Relaxed structures: HfTi2Nb2N5

In HfTi2Nb2N5, every Nb atom was replaced by V or Ta. Each began in the structure of HfTi2Nb2N5, and the atoms and the lattice relaxed within its symmetry.

HfTi2V2N5 (R3m), held on the lattice of HfTi2Nb2N5, spin-polarized, relaxed in PBE (VASP):
{"group": "R3m", "cell": {"a": 3.09, "c": 38.116}, "sites": [["Hf", "3a", 0, 0, 0.1985], ["N", "3a", 0, 0, 0.0987], ["N", "3a", 0, 0, 0.3024], ["N", "3a", 0, 0, 0.4961], ["N", "3a", 0, 0, 0.702], ["N", "3a", 0, 0, 0.9012], ["Ti", "3a", 0, 0, 0.0022], ["Ti", "3a", 0, 0, 0.6024], ["V", "3a", 0, 0, 0.3999], ["V", "3a", 0, 0, 0.7966]]}
